Relaxed structures: ScTaO4

In ScTaO4, every Sc atom was replaced by Al, V, Y or Lu. Each began in the structure of ScTaO4, and the atoms and the lattice relaxed within its symmetry.

AlTaO4 (P-4m2), unstable to distortion according to a learned potential, relaxed in PBE (VASP):
{"group": "P-4m2", "cell": {"a": 3.413, "c": 5.201}, "sites": [["Al", "1c", 0.5, 0.5, 0.5], ["O", "2g", 0, 0.5, 0.1683], ["O", "2g", 0, 0.5, 0.6693], ["Ta", "1a", 0, 0, 0]]}

LuTaO4 (P-4m2), unstable to distortion according to a learned potential, relaxed in PBE (VASP):
{"group": "P-4m2", "cell": {"a": 3.564, "c": 5.327}, "sites": [["Lu", "1c", 0.5, 0.5, 0.5], ["O", "2g", 0, 0.5, 0.1773], ["O", "2g", 0, 0.5, 0.7213], ["Ta", "1a", 0, 0, 0]]}

VTaO4 (P-4m2), held on the lattice of ScTaO4, spin-polarized, relaxed in PBE (VASP):
{"group": "P-4m2", "cell": {"a": 3.519, "c": 5.247}, "sites": [["O", "2g", 0, 0.5, 0.1721], ["O", "2g", 0, 0.5, 0.6925], ["Ta", "1a", 0, 0, 0], ["V", "1c", 0.5, 0.5, 0.5]]}
